Relaxed structures: GaBP2

Hydrostatic pressure was applied to GaBP2. The atoms and the lattice relaxed at each pressure.

GaBP2 (P-4m2), at 5 GPa, relaxed in PBEsol (Quantum ESPRESSO):
{"group": "P-4m2", "cell": {"a": 3.422, "c": 5.075}, "sites": [["B", "1c", 0.5, 0.5, 0.5], ["Ga", "1a", 0, 0, 0], ["P", "2g", 0, 0.5, 0.2918]]}

GaBP2 (P-4m2), at 10 GPa, relaxed in PBEsol (Quantum ESPRESSO):
{"group": "P-4m2", "cell": {"a": 3.379, "c": 5.03}, "sites": [["B", "1c", 0.5, 0.5, 0.5], ["Ga", "1a", 0, 0, 0], ["P", "2g", 0, 0.5, 0.2926]]}

GaBP2 (P-4m2), at 15 GPa, relaxed in PBEsol (Quantum ESPRESSO):
{"group": "P-4m2", "cell": {"a": 3.342, "c": 4.989}, "sites": [["B", "1c", 0.5, 0.5, 0.5], ["Ga", "1a", 0, 0, 0], ["P", "2g", 0, 0.5, 0.2931]]}

GaBP2 (P-4m2), at 20 GPa, relaxed in PBEsol (Quantum ESPRESSO):
{"group": "P-4m2", "cell": {"a": 3.309, "c": 4.952}, "sites": [["B", "1c", 0.5, 0.5, 0.5], ["Ga", "1a", 0, 0, 0], ["P", "2g", 0, 0.5, 0.2936]]}
